Relaxed structures: Sn2Ge3SeTe4

One point defect at a time was put into Sn2Ge3SeTe4: Ge vacancy (site 3 of 3); Te vacancy (site 1 of 4); Te vacancy (site 3 of 4). The perfect cell has 30 atoms. Its lattice was held, and the atoms relaxed.

Sn2Ge3SeTe4 (Cm), relaxed in r2SCAN+rVV10 (our DFT code):
{"group": "Cm", "cell": {"a": 7.332, "b": 4.233, "c": 18.322, "beta": 97.67}, "sites": [["Ge", "2a", 0.099, 0.5, 0.7975], ["Ge", "2a", 0.2009, 0, 0.6039], ["Ge", "2a", 0.4972, 0.5, 0.991], ["Se", "2a", 0.1059, 0, 0.318], ["Sn", "2a", 0.299, 0.5, 0.3975], ["Sn", "2a", 0.3998, 0, 0.1991], ["Te", "2a", 0.0078, 0.5, 0.5236], ["Te", "2a", 0.2016, 0.5, 0.1046], ["Te", "2a", 0.3039, 0, 0.9108], ["Te", "2a", 0.4059, 0.5, 0.7171]]}

Sn2Ge3SeTe4 (Cm), relaxed in rVV10 (our DFT code):
{"group": "Cm", "cell": {"a": 7.504, "b": 4.332, "c": 18.758, "beta": 97.66}, "sites": [["Ge", "2a", 0.099, 0.5, 0.7972], ["Ge", "2a", 0.2007, 0, 0.6023], ["Ge", "2a", 0.4973, 0.5, 0.992], ["Se", "2a", 0.1056, 0, 0.3169], ["Sn", "2a", 0.2987, 0.5, 0.3958], ["Sn", "2a", 0.4, 0, 0.2001], ["Te", "2a", 0.0076, 0.5, 0.5226], ["Te", "2a", 0.2021, 0.5, 0.1064], ["Te", "2a", 0.3041, 0, 0.9122], ["Te", "2a", 0.4059, 0.5, 0.7174]]}

Sn2Ge3SeTe4 (Cm), relaxed in LDA (CP2K):
{"group": "Cm", "cell": {"a": 7.271, "b": 4.198, "c": 17.809, "beta": 97.82}, "sites": [["Ge", "2a", 0.1003, 0.5, 0.7995], ["Ge", "2a", 0.2023, 0, 0.6051], ["Ge", "2a", 0.4982, 0.5, 0.9938], ["Se", "2a", 0.1042, 0, 0.3148], ["Sn", "2a", 0.2992, 0.5, 0.3977], ["Sn", "2a", 0.4012, 0, 0.202], ["Te", "2a", 0.007, 0.5, 0.5211], ["Te", "2a", 0.201, 0.5, 0.1041], ["Te", "2a", 0.3028, 0, 0.9097], ["Te", "2a", 0.4048, 0.5, 0.7153]]}

A neutral Ge vacancy (site 3 of 3) in Sn2Ge3SeTe4 (Cm), 30-atom cell, relaxed in r2SCAN+rVV10 (our DFT code):
29
Lattice="0 -7.3324 0 -6.35 -3.6662 0 2.1167 -1.2221 -18.1584" pbc="T T T"
Ge -2.119 -8.559 -18.006
Ge -4.231 -4.884 -18.006
Ge -0.006 -4.885 -18.015
Te -2.118 -3.666 -16.581
Te -4.236 -7.333 -16.546
Te -0.001 -7.33 -16.546
Ge -4.269 -9.756 -14.39
Ge -2.12 -6.135 -14.387
Ge 0.02 -2.428 -14.387
Te -2.125 -8.538 -12.952
Te -4.252 -4.89 -12.952
Te 0.006 -4.892 -12.943
Ge -4.226 -7.332 -10.804
Ge 0.003 -7.339 -10.804
Te -4.233 -9.777 -9.427
Te -2.114 -6.106 -9.417
Te -0.003 -2.449 -9.417
Sn -2.109 -8.525 -7.341
Sn -4.255 -4.91 -7.341
Sn 0.034 -4.908 -7.341
Se -4.234 -7.332 -5.806
Se -0.001 -7.331 -5.806
Se -2.115 -3.667 -5.741
Sn -4.202 -9.794 -3.717
Sn -2.113 -6.084 -3.727
Sn -0.021 -2.46 -3.727
Te -2.113 -8.549 -1.996
Te -4.236 -4.894 -1.996
Te 0.005 -4.891 -1.992

A neutral Ge vacancy (site 3 of 3) in Sn2Ge3SeTe4 (Cm), 30-atom cell, relaxed in rVV10 (our DFT code):
29
Lattice="0 -7.5038 0 -6.4985 -3.7519 0 2.1662 -1.2506 -18.5906" pbc="T T T"
Ge -2.168 -8.759 -18.454
Ge -4.329 -4.998 -18.454
Ge -0.004 -5 -18.459
Te -4.334 -7.504 -16.969
Te -0.001 -7.503 -16.969
Te -2.167 -3.752 -16.999
Ge -4.366 -9.985 -14.712
Ge -2.168 -6.276 -14.709
Ge 0.018 -2.488 -14.709
Te -2.174 -8.743 -13.257
Te -4.346 -5.002 -13.257
Te 0.004 -5.005 -13.246
Ge -4.329 -7.502 -11.023
Ge 0 -7.508 -11.023
Te -4.314 -10.016 -9.644
Te -2.165 -6.224 -9.634
Te -0.025 -2.517 -9.634
Sn -2.159 -8.716 -7.494
Sn -4.362 -5.028 -7.494
Sn 0.041 -5.026 -7.496
Se -4.333 -7.502 -5.912
Se -0.002 -7.504 -5.912
Se -2.166 -3.752 -5.877
Sn -4.301 -10.023 -3.83
Sn -2.16 -6.228 -3.838
Sn -0.019 -2.519 -3.838
Te -2.162 -8.747 -2.076
Te -4.337 -5.01 -2.076
Te 0.009 -5.008 -2.071

A neutral Ge vacancy (site 3 of 3) in Sn2Ge3SeTe4 (Cm), 30-atom cell, relaxed in LDA (CP2K):
29
Lattice="0 -7.2713 0 -6.2971 -3.6356 0 2.099 -1.2119 -17.6438" pbc="T T T"
Ge -2.103 -8.501 -17.552
Ge -4.184 -4.835 -17.552
Ge -0.021 -4.835 -17.561
Te -2.098 -3.636 -16.075
Te -4.201 -7.273 -16.046
Te 0 -7.268 -16.046
Ge -4.241 -9.67 -14.031
Ge -2.11 -6.107 -14.034
Ge 0.036 -2.391 -14.034
Te -2.104 -8.463 -12.558
Te -4.217 -4.853 -12.558
Te 0.014 -4.856 -12.555
Ge -4.198 -7.271 -10.575
Ge 0 -7.272 -10.575
Te -4.179 -9.706 -9.145
Te -2.102 -6.03 -9.129
Te -0.027 -2.435 -9.129
Sn -2.088 -8.422 -7.146
Sn -4.246 -4.888 -7.146
Sn 0.053 -4.878 -7.146
Se -4.199 -7.277 -5.566
Se 0.005 -7.267 -5.566
Se -2.096 -3.637 -5.525
Sn -2.095 -6.027 -3.656
Sn -0.026 -2.444 -3.656
Sn -4.163 -9.715 -3.638
Te -2.092 -8.477 -1.881
Te -4.2 -4.857 -1.881
Te 0.01 -4.853 -1.875

A neutral Te vacancy (site 1 of 4) in Sn2Ge3SeTe4 (Cm), 30-atom cell, relaxed in r2SCAN+rVV10 (our DFT code):
29
Lattice="0 -7.3324 0 -6.35 -3.6662 0 2.1167 -1.2221 -18.1584" pbc="T T T"
Ge -2.111 -8.559 -17.958
Ge -4.227 -4.891 -17.958
Ge -0.007 -4.884 -17.9
Te 0.001 -7.357 -16.458
Te -4.212 -7.321 -16.458
Te -2.132 -3.657 -16.468
Ge -4.442 -9.656 -14.378
Ge -1.953 -6.038 -14.404
Ge 0.02 -2.622 -14.404
Te -2.127 -8.556 -13.121
Te -4.238 -4.878 -13.121
Ge 0.002 -7.38 -11.081
Ge -4.191 -7.311 -11.081
Ge -2.149 -3.648 -11.067
Te -4.218 -9.785 -9.588
Te -2.133 -6.116 -9.586
Te -0.003 -2.427 -9.586
Sn -2.113 -8.555 -7.246
Sn -4.231 -4.891 -7.246
Sn 0.003 -4.89 -7.236
Se -4.238 -7.331 -5.77
Se -0.003 -7.329 -5.77
Se -2.108 -3.671 -5.814
Sn -4.246 -9.769 -3.584
Sn -2.109 -6.119 -3.584
Sn 0.011 -2.447 -3.584
Te -2.114 -8.544 -1.857
Te -4.241 -4.896 -1.857
Te 0.008 -4.893 -1.847

A neutral Te vacancy (site 1 of 4) in Sn2Ge3SeTe4 (Cm), 30-atom cell, relaxed in rVV10 (our DFT code):
29
Lattice="0 -7.5038 0 -6.4985 -3.7519 0 2.1662 -1.2506 -18.5906" pbc="T T T"
Ge -2.166 -8.756 -18.39
Ge -4.331 -5.002 -18.39
Ge 0.002 -5.004 -18.381
Te -4.341 -7.513 -16.877
Te 0.004 -7.492 -16.877
Te -2.15 -3.761 -16.886
Ge -4.609 -9.845 -14.697
Ge -1.933 -6.118 -14.704
Ge 0 -2.77 -14.704
Te -2.179 -8.753 -13.451
Te -4.34 -4.992 -13.451
Ge -0.001 -7.569 -11.314
Ge -4.277 -7.47 -11.314
Ge -2.218 -3.722 -11.314
Te -4.33 -10.007 -9.801
Te -2.171 -6.253 -9.804
Te -0.003 -2.497 -9.804
Sn -2.164 -8.757 -7.392
Sn -4.329 -5.003 -7.392
Sn 0.005 -5.006 -7.376
Se -4.332 -7.504 -5.893
Se 0 -7.505 -5.893
Se -2.16 -3.756 -5.919
Sn -4.332 -10.005 -3.694
Sn -2.158 -6.259 -3.695
Sn 0.009 -2.506 -3.695
Te -2.159 -8.74 -1.94
Te -4.341 -5.016 -1.94
Te 0.019 -5.014 -1.931

A neutral Te vacancy (site 1 of 4) in Sn2Ge3SeTe4 (Cm), 30-atom cell, relaxed in LDA (CP2K):
29
Lattice="0 -7.2713 0 -6.2971 -3.6356 0 2.099 -1.2119 -17.6438" pbc="T T T"
Ge -2.097 -8.49 -17.514
Ge -4.191 -4.846 -17.514
Ge -0.002 -4.846 -17.439
Te -4.174 -7.268 -15.963
Te 0.009 -7.294 -15.963
Te -2.105 -3.632 -15.982
Ge -4.502 -9.52 -13.968
Ge -1.881 -5.948 -14.01
Ge 0.013 -2.668 -14.01
Te -2.114 -8.486 -12.705
Te -4.203 -4.833 -12.705
Ge -0.004 -7.343 -10.794
Ge -4.138 -7.232 -10.794
Ge -2.156 -3.603 -10.784
Te -4.202 -9.693 -9.27
Te -2.105 -6.059 -9.267
Te -0.004 -2.419 -9.267
Sn -2.094 -8.494 -7.061
Sn -4.186 -4.847 -7.061
Sn 0 -4.848 -7.042
Se -4.199 -7.27 -5.55
Se -0.002 -7.271 -5.55
Se -2.088 -3.642 -5.572
Sn -4.208 -9.689 -3.543
Sn -2.086 -6.076 -3.55
Sn 0.021 -2.427 -3.55
Te -2.087 -8.478 -1.796
Te -4.197 -4.861 -1.796
Te 0.011 -4.854 -1.777

A neutral Te vacancy (site 3 of 4) in Sn2Ge3SeTe4 (Cm), 30-atom cell, relaxed in r2SCAN+rVV10 (our DFT code):
29
Lattice="0 -7.3324 0 -6.35 -3.6662 0 2.1167 -1.2221 -18.1584" pbc="T T T"
Ge -2.066 -8.514 -18.108
Ge -0.06 -4.854 -18.098
Ge 2.107 -1.286 -18.108
Te -4.245 -7.299 -16.617
Te -0.035 -7.339 -16.617
Te -2.105 -3.673 -16.613
Ge -4.225 -9.781 -14.46
Ge -2.108 -6.109 -14.516
Ge 0.003 -2.453 -14.516
Te -2.118 -8.551 -13.025
Te -4.237 -4.889 -13.025
Te 0 -4.888 -13.045
Ge 0.016 -7.351 -10.931
Ge -4.209 -7.337 -10.931
Ge -2.112 -3.669 -10.94
Te -4.221 -9.784 -9.469
Te -2.115 -6.115 -9.467
Te 0.005 -2.443 -9.467
Sn -2.104 -8.56 -7.151
Sn -4.222 -4.896 -7.151
Sn 0.014 -4.896 -7.156
Se -4.22 -7.333 -5.686
Se 0.007 -7.344 -5.686
Se -2.107 -3.672 -5.71
Sn -4.58 -9.576 -3.51
Sn -1.829 -5.947 -3.518
Sn 0.003 -2.775 -3.518
Te -2.137 -8.549 -2.035
Te -4.248 -4.873 -2.035

A neutral Te vacancy (site 3 of 4) in Sn2Ge3SeTe4 (Cm), 30-atom cell, relaxed in rVV10 (our DFT code):
29
Lattice="0 -7.5038 0 -6.4985 -3.7519 0 2.1662 -1.2506 -18.5906" pbc="T T T"
Ge -2.108 -8.711 -18.553
Ge 2.157 -1.323 -18.553
Ge -0.071 -4.962 -18.547
Te -4.344 -7.485 -17.044
Te -0.022 -7.503 -17.044
Te -2.168 -3.751 -17.038
Ge -2.16 -6.251 -14.857
Ge 0.001 -2.507 -14.857
Ge -4.326 -10.009 -14.811
Te -0.005 -5 -13.365
Te -2.167 -8.749 -13.346
Te -4.338 -5.004 -13.346
Ge -4.31 -7.508 -11.165
Ge 0.015 -7.521 -11.165
Ge -2.159 -3.756 -11.173
Te -4.319 -10.013 -9.68
Te -2.166 -6.26 -9.679
Te 0.006 -2.498 -9.679
Sn -2.156 -8.761 -7.288
Sn -4.322 -5.008 -7.288
Sn 0.013 -5.01 -7.306
Se -4.325 -7.507 -5.808
Se 0.006 -7.508 -5.808
Se -2.154 -3.759 -5.82
Sn -4.667 -9.812 -3.611
Sn -1.874 -6.084 -3.618
Sn 0 -2.839 -3.618
Te -2.181 -8.751 -2.106
Te -4.343 -4.992 -2.106

A neutral Te vacancy (site 3 of 4) in Sn2Ge3SeTe4 (Cm), 30-atom cell, relaxed in LDA (CP2K):
29
Lattice="0 -7.2713 0 -6.2971 -3.6356 0 2.099 -1.2119 -17.6438" pbc="T T T"
Ge -2.026 -8.438 -17.641
Ge -0.071 -4.807 -17.631
Ge 2.096 -1.298 -17.641
Te -4.209 -7.25 -16.117
Te -0.024 -7.273 -16.117
Te -2.099 -3.636 -16.115
Ge -4.195 -9.697 -14.085
Ge -2.084 -6.059 -14.148
Ge 0.008 -2.437 -14.148
Te -2.105 -8.476 -12.622
Te -4.207 -4.846 -12.622
Te -0.006 -4.844 -12.635
Ge -4.165 -7.276 -10.651
Ge 0.02 -7.298 -10.651
Ge -2.099 -3.635 -10.656
Te -4.199 -9.695 -9.157
Te -2.096 -6.061 -9.151
Te 0.003 -2.426 -9.151
Sn -2.09 -8.489 -6.973
Sn -4.188 -4.852 -6.973
Sn 0.015 -4.856 -6.942
Se -0.007 -7.308 -5.467
Se -4.17 -7.247 -5.467
Se -2.11 -3.629 -5.498
Sn -4.516 -9.511 -3.468
Sn -1.824 -5.905 -3.487
Sn 0.004 -2.739 -3.487
Te -2.118 -8.478 -1.938
Te -4.212 -4.834 -1.938
